Relaxed structures: BiSb

In BiSb, every Sb atom was replaced by P, As or Pb. Each began in the structure of BiSb, and the atoms and the lattice relaxed within its symmetry.

BiP (R3m), relaxed in PBEsol (GPAW):
{"group": "R3m", "cell": {"a": 4.064, "c": 10.371}, "sites": [["Bi", "3a", 0, 0, 0.2355], ["P", "3a", 0, 0, 0.7645]]}

BiP (R3m), relaxed in r2SCAN (VASP):
{"group": "R3m", "cell": {"a": 4.083, "c": 10.854}, "sites": [["Bi", "3a", 0, 0, 0.2306], ["P", "3a", 0, 0, 0.7694]]}

BiP (R3m), relaxed in LDA (SIESTA):
{"group": "R3m", "cell": {"a": 4.06, "c": 10.289}, "sites": [["Bi", "3a", 0, 0, 0.7632], ["P", "3a", 0, 0, 0.2368]]}

BiAs (R3m), relaxed in PBEsol (GPAW):
{"group": "R3m", "cell": {"a": 4.18, "c": 10.747}, "sites": [["As", "3a", 0, 0, 0.2352], ["Bi", "3a", 0, 0, 0.7648]]}

BiPb (R-3m), relaxed in PBEsol (GPAW):
{"group": "R-3m", "cell": {"a": 4.513, "c": 11.129}, "sites": [["Bi", "3b", 0, 0, 0.5], ["Pb", "3a", 0, 0, 0]]}

BiPb (R-3m), relaxed in LDA (VASP):
{"group": "R-3m", "cell": {"a": 4.483, "c": 11.101}, "sites": [["Bi", "3a", 0, 0, 0], ["Pb", "3b", 0, 0, 0.5]]}

BiPb (started in R-3m), relaxed in r2SCAN (VASP):
{"group": "Fm-3m", "cell": {"a": 6.475}, "sites": [["Bi", "4b", 0, 0, 0.5], ["Pb", "4a", 0, 0, 0]]}
